Relaxed structures: GeSb2Se2Te2

In GeSb2Se2Te2, every Sb atom was replaced by Sc or Bi. Each began in the structure of GeSb2Se2Te2, and the atoms and the lattice relaxed within its symmetry.

GeSb2Se2Te2 (R3m), relaxed in rVV10:
{"group": "R3m", "cell": {"a": 4.223, "c": 40.734}, "sites": [["Ge", "3a", 0, 0, 0.4261], ["Sb", "3a", 0, 0, 0.0021], ["Sb", "3a", 0, 0, 0.5774], ["Se", "3a", 0, 0, 0.2912], ["Se", "3a", 0, 0, 0.7068], ["Te", "3a", 0, 0, 0.1292], ["Te", "3a", 0, 0, 0.8672]]}

GeSc2Se2Te2 (R3m), relaxed in rVV10:
{"group": "R3m", "cell": {"a": 3.987, "c": 41.749}, "sites": [["Ge", "3a", 0, 0, 0.5725], ["Sc", "3a", 0, 0, 0.0023], ["Sc", "3a", 0, 0, 0.4183], ["Se", "3a", 0, 0, 0.3031], ["Se", "3a", 0, 0, 0.7103], ["Te", "3a", 0, 0, 0.1249], ["Te", "3a", 0, 0, 0.8686]]}

GeBi2Se2Te2 (R3m), relaxed in rVV10:
{"group": "R3m", "cell": {"a": 4.294, "c": 41.096}, "sites": [["Bi", "3a", 0, 0, 0.4239], ["Bi", "3a", 0, 0, 0.997], ["Ge", "3a", 0, 0, 0.573], ["Se", "3a", 0, 0, 0.2917], ["Se", "3a", 0, 0, 0.7088], ["Te", "3a", 0, 0, 0.1346], ["Te", "3a", 0, 0, 0.871]]}
